Relaxed structures: Sc3SiSe2

In Sc3SiSe2, a fraction x of the Se atoms was replaced by Te. Every composition used one cell of 12 atoms with 4 of these sites, and the atoms and the lattice relaxed.

Sc3SiSe2 (started in Immm), relaxed in r2SCAN+SOC (our DFT code):
{"group": "C2/m", "cell": {"a": 6.674, "b": 11.705, "c": 3.859, "beta": 125.32}, "sites": [["Sc", "2a", 0, 0, 0], ["Sc", "4g", 0, 0.3441, 0], ["Se", "4h", 0, 0.1693, 0.5], ["Si", "2d", 0, 0.5, 0.5]]}

Sc3SiSe2 (started in Immm), relaxed in HISS (our DFT code):
{"group": "C2/m", "cell": {"a": 6.648, "b": 11.666, "c": 3.849, "beta": 125.35}, "sites": [["Sc", "2a", 0, 0, 0], ["Sc", "4g", 0, 0.3448, 0], ["Se", "4h", 0, 0.1699, 0.5], ["Si", "2d", 0, 0.5, 0.5]]}

Sc6Si2TeSe3 (C2), relaxed in PBEsol (our DFT code) (doubtful: it relaxed to a cell whose proportions differ from the given one's by over 8%):
{"group": "C2", "cell": {"a": 6.683, "b": 11.698, "c": 6.679, "beta": 109.43}, "sites": [["Sc", "4c", 0.2377, 0.4076, 0.7541], ["Sc", "4c", 0.2414, 0.2437, 0.2423], ["Sc", "4c", 0.2416, 0.5981, 0.2423], ["Se", "2a", 0, 0.0768, 0], ["Se", "2a", 0, 0.4191, 0], ["Se", "2b", 0, 0.582, 0.5], ["Si", "2a", 0, 0.7544, 0], ["Si", "2b", 0, 0.2491, 0.5], ["Te", "2b", 0, 0.9196, 0.5]]}

Sc6Si2TeSe3 (C2), relaxed in r2SCAN+SOC (our DFT code):
{"group": "C2", "cell": {"a": 6.765, "b": 11.875, "c": 6.76, "beta": 109.32}, "sites": [["Sc", "4c", 0.2385, 0.4049, 0.7548], ["Sc", "4c", 0.2423, 0.244, 0.2433], ["Sc", "4c", 0.2425, 0.6002, 0.2434], ["Se", "2a", 0, 0.0777, 0], ["Se", "2a", 0, 0.4194, 0], ["Se", "2b", 0, 0.5814, 0.5], ["Si", "2a", 0, 0.7536, 0], ["Si", "2b", 0, 0.2494, 0.5], ["Te", "2b", 0, 0.9203, 0.5]]}

Sc3SiTeSe (Imm2), relaxed in r2SCAN (our DFT code):
{"group": "Imm2", "cell": {"a": 3.95, "b": 5.606, "c": 12.045}, "sites": [["Sc", "2a", 0, 0, 0.0115], ["Sc", "2a", 0, 0, 0.3461], ["Sc", "2a", 0, 0, 0.6445], ["Se", "2b", 0, 0.5, 0.6711], ["Si", "2b", 0, 0.5, 0.9974], ["Te", "2b", 0, 0.5, 0.3294]]}

Sc3SiTeSe (Imm2), relaxed in PBEsol (our DFT code) (doubtful: it relaxed to a cell whose proportions differ from the given one's by over 8%):
{"group": "Imm2", "cell": {"a": 3.893, "b": 5.54, "c": 11.87}, "sites": [["Sc", "2a", 0, 0, 0.3539], ["Sc", "2a", 0, 0, 0.6569], ["Sc", "2a", 0, 0, 0.9879], ["Se", "2b", 0, 0.5, 0.3281], ["Si", "2b", 0, 0.5, 0.0032], ["Te", "2b", 0, 0.5, 0.67]]}

Sc3SiTeSe (started in Imm2), relaxed in mBEEF (VASP):
{"group": "C2", "cell": {"a": 6.863, "b": 12.077, "c": 3.96, "beta": 125.17}, "sites": [["Sc", "2a", 0, 0.0116, 0], ["Sc", "2a", 0, 0.3461, 0], ["Sc", "2a", 0, 0.6439, 0], ["Se", "2b", 0, 0.1716, 0.5], ["Si", "2b", 0, 0.4973, 0.5], ["Te", "2b", 0, 0.8294, 0.5]]}

Sc3SiTeSe (Imm2), relaxed in r2SCAN+SOC (our DFT code):
{"group": "Imm2", "cell": {"a": 3.95, "b": 5.606, "c": 12.046}, "sites": [["Sc", "2b", 0, 0.5, 0.0115], ["Sc", "2b", 0, 0.5, 0.3461], ["Sc", "2b", 0, 0.5, 0.6445], ["Se", "2a", 0, 0, 0.6711], ["Si", "2a", 0, 0, 0.9974], ["Te", "2a", 0, 0, 0.3294]]}

Sc3SiTeSe (started in Imm2), relaxed in HISS (our DFT code):
{"group": "C2", "cell": {"a": 6.826, "b": 12.008, "c": 3.937, "beta": 125.2}, "sites": [["Sc", "2a", 0, 0.3561, 0], ["Sc", "2a", 0, 0.653, 0], ["Sc", "2a", 0, 0.9886, 0], ["Se", "2b", 0, 0.8285, 0.5], ["Si", "2b", 0, 0.5026, 0.5], ["Te", "2b", 0, 0.1712, 0.5]]}

Sc3SiTeSe (started in Imm2), relaxed in HSE06 (our DFT code):
{"group": "C2", "cell": {"a": 6.831, "b": 12.005, "c": 3.937, "beta": 125.18}, "sites": [["Sc", "2a", 0, 0.3557, 0], ["Sc", "2a", 0, 0.6538, 0], ["Sc", "2a", 0, 0.9885, 0], ["Se", "2b", 0, 0.8284, 0.5], ["Si", "2b", 0, 0.5027, 0.5], ["Te", "2b", 0, 0.1709, 0.5]]}

Sc6Si2Te3Se (C2), relaxed in PBEsol (our DFT code) (doubtful: it relaxed to a cell whose proportions differ from the given one's by over 8%):
{"group": "C2", "cell": {"a": 6.844, "b": 12.031, "c": 6.837, "beta": 109.43}, "sites": [["Sc", "4c", 0.2366, 0.6051, 0.2528], ["Sc", "4c", 0.2406, 0.3997, 0.7402], ["Sc", "4c", 0.2411, 0.7443, 0.742], ["Se", "2b", 0, 0.5785, 0.5], ["Si", "2a", 0, 0.7546, 0], ["Si", "2b", 0, 0.248, 0.5], ["Te", "2a", 0, 0.0758, 0], ["Te", "2a", 0, 0.4192, 0], ["Te", "2b", 0, 0.9258, 0.5]]}

Sc6Si2Te3Se (C2), relaxed in r2SCAN+SOC (our DFT code):
{"group": "C2", "cell": {"a": 6.929, "b": 12.232, "c": 6.923, "beta": 109.34}, "sites": [["Sc", "4c", 0.2379, 0.1068, 0.7542], ["Sc", "4c", 0.2419, 0.2447, 0.2429], ["Sc", "4c", 0.2426, 0.897, 0.2425], ["Se", "2a", 0, 0.0799, 0], ["Si", "2a", 0, 0.7487, 0], ["Si", "2b", 0, 0.2532, 0.5], ["Te", "2a", 0, 0.4249, 0], ["Te", "2b", 0, 0.5764, 0.5], ["Te", "2b", 0, 0.92, 0.5]]}

Sc3SiTe2 (C2/m), relaxed in r2SCAN (our DFT code):
{"group": "C2/m", "cell": {"a": 7.0, "b": 12.421, "c": 4.045, "beta": 125.28}, "sites": [["Sc", "2a", 0, 0, 0], ["Sc", "4g", 0, 0.3584, 0], ["Si", "2d", 0, 0.5, 0.5], ["Te", "4h", 0, 0.1735, 0.5]]}

Sc3SiTe2 (C2/m), relaxed in PBEsol (our DFT code) (doubtful: it relaxed to a cell whose proportions differ from the given one's by over 8%):
{"group": "C2/m", "cell": {"a": 6.908, "b": 12.228, "c": 3.987, "beta": 125.22}, "sites": [["Sc", "2a", 0, 0, 0], ["Sc", "4g", 0, 0.3565, 0], ["Si", "2d", 0, 0.5, 0.5], ["Te", "4h", 0, 0.1743, 0.5]]}

Sc3SiTe2 (C2/m), relaxed in r2SCAN+SOC (our DFT code):
{"group": "C2/m", "cell": {"a": 6.999, "b": 12.421, "c": 4.045, "beta": 125.28}, "sites": [["Sc", "2a", 0, 0, 0], ["Sc", "4g", 0, 0.3584, 0], ["Si", "2d", 0, 0.5, 0.5], ["Te", "4h", 0, 0.1736, 0.5]]}

Sc3SiTe2 (C2/m), relaxed in HISS (our DFT code):
{"group": "C2/m", "cell": {"a": 6.964, "b": 12.385, "c": 4.03, "beta": 125.33}, "sites": [["Sc", "2a", 0, 0, 0], ["Sc", "4g", 0, 0.359, 0], ["Si", "2d", 0, 0.5, 0.5], ["Te", "4h", 0, 0.1741, 0.5]]}
